FeI3O9 (P63)

The starting structure is Materials Project mp-23069.

Method
VASP relaxed the atoms and the lattice in PBE+U, with PBE PAW potentials (O, Fe_pv, I), a 520 eV cutoff, Gaussian smearing of 0.05 eV, U = 5.3 eV on Fe d and 3×3×4 k-points along the computed cell's own vectors. r2SCAN was run once at that geometry, with no U, from the same starting spins. The spins are collinear and spin–orbit coupling is left out, so no moment has an orbital part. An atom's moment is the part within a sphere round it, so the atoms' moments needn't add up to the cell's. In a test, such moments on V to Ni lay typically 0.2 to 0.4 μB from measured ordered moments. In a test, a search of spin orders like the one below ended with antiparallel spins for three in four known antiferromagnets, and with parallel ones for seven in eight ferromagnets.

Computing times, on virtual CPUs of a shared Intel Xeon server
Method | k-points | Work | Runs | Total CPU time
PBE+U (VASP) | 3×3×4 | 1 cell of 26 atoms, relaxed | 5 | 2.2 h
r2SCAN (VASP) | 3×3×4 | 1 cell of 26 atoms, fixed geometry | 1 | 56 min
A total includes any relaxation, mostly from another method's geometry, and further runs for band edges, spin states, other properties or references, whose cells and meshes can differ.

The PBE+U formation energy is against the pure elements, each relaxed by the same method but with no U on Fe. It includes the fitted corrections of Wang et al. (2021) that the Materials Project uses: −0.687 eV for each O and −2.256 eV for each Fe. In a test on known compounds, such values lay typically 0.05 eV per atom from measured enthalpies, and over 0.18 in one case of ten. It doesn't show whether the crystal is stable against other compounds.

Structure
The crystal is hexagonal (P63). Its 26-atom cell in POSCAR format:
FeI3O9
1.0
9.3304 0 0
-4.6652 8.0803 0
0 0 5.4384
O Fe I
18 2 6
Direct
0.2855 0.4746 0.4011
0.8109 0.2855 0.9011
0.4746 0.1891 0.9011
0.5254 0.8109 0.4011
0.1891 0.7145 0.4011
0.7145 0.5254 0.9011
0.8741 0.4509 0.3397
0.4232 0.8741 0.8397
0.0591 0.2238 0.7599
0.8353 0.0591 0.2599
0.2238 0.1647 0.2599
0.7762 0.8353 0.7599
0.1647 0.9409 0.7599
0.4509 0.5768 0.8397
0.1259 0.5491 0.8397
0.5768 0.1259 0.3397
0.5491 0.4232 0.3397
0.9409 0.7762 0.2599
0.6667 0.3333 0.1278
0.3333 0.6667 0.6278
0.3161 0.9758 0.9924
0.6596 0.6839 0.9924
0.3404 0.3161 0.4924
0.9758 0.6596 0.4924
0.6839 0.0242 0.4924
0.0242 0.3404 0.9924

Spin moments in μB, in the same order of atoms:
PBE+U: −0.06 0.06 0.06 −0.06 −0.06 0.06 0.06 −0.06 0.01 −0.01 −0.01 0.01 0.01 −0.06 −0.06 0.06 0.06 −0.01 4.31 −4.31 0.00 0.00 0.00 0.00 0.00 0.00
r2SCAN: −0.08 0.08 0.08 −0.08 −0.08 0.08 0.07 −0.07 0.01 −0.01 −0.01 0.01 0.01 −0.07 −0.07 0.07 0.07 −0.01 4.14 −4.14 −0.01 −0.01 0.01 0.01 0.01 −0.01

Results
Net spin moment of the 26-atom cell: PBE+U gives 0.00 μB, r2SCAN gives 0.00 μB
Formation energy: PBE+U gives −0.984 eV/atom
Volume: PBE+U gives 15.77 Å³ per atom

In PBE+U the state given has antiparallel spins that cancel, and a gap at the computed k-points. Its spins started with sizes of 5 μB on Fe. The crystal was first relaxed from a start with parallel spins, and one other pattern of signs was then tried at that geometry. That lay 5 meV per atom of Fe below the first state, so it was relaxed in its turn and is the one given. The first had parallel spins, with a net moment of 10.00 μB for this cell. So small a difference leaves the true order open. The relaxation kept the symmetry of the atoms and their starting spins. Any distortions of under 0.02 Å were then averaged out.

Experiment
The measured ordered moment of Fe is 4.08 μB at 2 K (Oyeka et al., 2021; it includes the orbital moment), while PBE+U gives 4.31 μB.